Relaxed structures: MgZr2Sn

One point defect at a time was put into MgZr2Sn: Zr-on-Mg antisite; Mg-on-Zr antisite; Mg-on-Sn antisite. The perfect cell has 36 atoms. Its lattice was held, and the atoms relaxed.

A neutral Zr-on-Mg antisite in MgZr2Sn (I4/mmm), 36-atom cell, relaxed in r2SCAN:
{"group": "I4/mmm", "cell": {"a": 13.089, "c": 9.107}, "sites": [["Mg", "8h", 0.1656, 0.1656, 0.5], ["Mg", "8i", 0, 0.3343, 0], ["Sn", "2b", 0, 0, 0.5], ["Sn", "8h", 0.1673, 0.1673, 0], ["Sn", "8j", 0, 0.3329, 0.5], ["Zr", "2a", 0, 0, 0], ["Zr", "4d", 0, 0.5, 0.25], ["Zr", "16k", 0.1667, 0.3333, 0.25], ["Zr", "16n", 0, 0.1662, 0.246]]}

A neutral Zr-on-Mg antisite in MgZr2Sn (I4/mmm), 36-atom cell, relaxed in PBEsol:
{"group": "I4/mmm", "cell": {"a": 12.962, "c": 9.013}, "sites": [["Mg", "8h", 0.165, 0.165, 0.5], ["Mg", "8i", 0, 0.3352, 0], ["Sn", "2b", 0, 0, 0.5], ["Sn", "8h", 0.1683, 0.1683, 0], ["Sn", "8j", 0, 0.3324, 0.5], ["Zr", "2a", 0, 0, 0], ["Zr", "4d", 0, 0.5, 0.25], ["Zr", "16k", 0.1667, 0.3333, 0.25], ["Zr", "16n", 0, 0.1662, 0.2436]]}

A neutral Mg-on-Zr antisite in MgZr2Sn (I4/mmm), 36-atom cell, relaxed in r2SCAN:
{"group": "I-4m2", "cell": {"a": 13.089, "c": 9.107}, "sites": [["Mg", "2b", 0, 0, 0.5], ["Mg", "2d", 0, 0.5, 0.75], ["Mg", "8h", 0.1668, 0.3332, 0.25], ["Mg", "8i", 0, 0.1648, 0.7502], ["Sn", "2c", 0, 0.5, 0.25], ["Sn", "8h", 0.1675, 0.3325, 0.75], ["Sn", "8i", 0, 0.1685, 0.2463], ["Zr", "2a", 0, 0, 0], ["Zr", "8g", 0.1645, 0.1645, 0.5], ["Zr", "8g", 0.1662, 0.1662, 0], ["Zr", "8i", 0, 0.332, 0.501], ["Zr", "8i", 0, 0.335, 0.9986]]}

A neutral Mg-on-Zr antisite in MgZr2Sn (I4/mmm), 36-atom cell, relaxed in PBEsol:
{"group": "I-4m2", "cell": {"a": 12.962, "c": 9.013}, "sites": [["Mg", "2b", 0, 0, 0.5], ["Mg", "2d", 0, 0.5, 0.75], ["Mg", "8h", 0.1667, 0.3333, 0.25], ["Mg", "8i", 0, 0.1648, 0.7501], ["Sn", "2c", 0, 0.5, 0.25], ["Sn", "8h", 0.1675, 0.6675, 0.75], ["Sn", "8i", 0, 0.169, 0.2461], ["Zr", "2a", 0, 0, 0], ["Zr", "8g", 0.1646, 0.1646, 0.5], ["Zr", "8g", 0.1662, 0.1662, 0], ["Zr", "8i", 0, 0.3321, 0.5011], ["Zr", "8i", 0, 0.3352, 0.9985]]}

A neutral Mg-on-Sn antisite in MgZr2Sn (I4/mmm), 36-atom cell, relaxed in r2SCAN:
{"group": "I4/mmm", "cell": {"a": 13.089, "c": 9.107}, "sites": [["Mg", "2a", 0, 0, 0], ["Mg", "2b", 0, 0, 0.5], ["Mg", "8h", 0.1664, 0.1664, 0.5], ["Mg", "8i", 0, 0.3324, 0], ["Sn", "8h", 0.1665, 0.1665, 0], ["Sn", "8j", 0, 0.3341, 0.5], ["Zr", "4d", 0, 0.5, 0.25], ["Zr", "16k", 0.1667, 0.3333, 0.25], ["Zr", "16n", 0, 0.1681, 0.254]]}

A neutral Mg-on-Sn antisite in MgZr2Sn (I4/mmm), 36-atom cell, relaxed in PBEsol:
{"group": "I4/mmm", "cell": {"a": 12.962, "c": 9.013}, "sites": [["Mg", "2a", 0, 0, 0], ["Mg", "2b", 0, 0, 0.5], ["Mg", "8h", 0.1662, 0.1662, 0.5], ["Mg", "8i", 0, 0.3325, 0], ["Sn", "8h", 0.1667, 0.1667, 0], ["Sn", "8j", 0, 0.334, 0.5], ["Zr", "4d", 0, 0.5, 0.25], ["Zr", "16k", 0.1667, 0.3333, 0.25], ["Zr", "16n", 0, 0.1679, 0.2533]]}
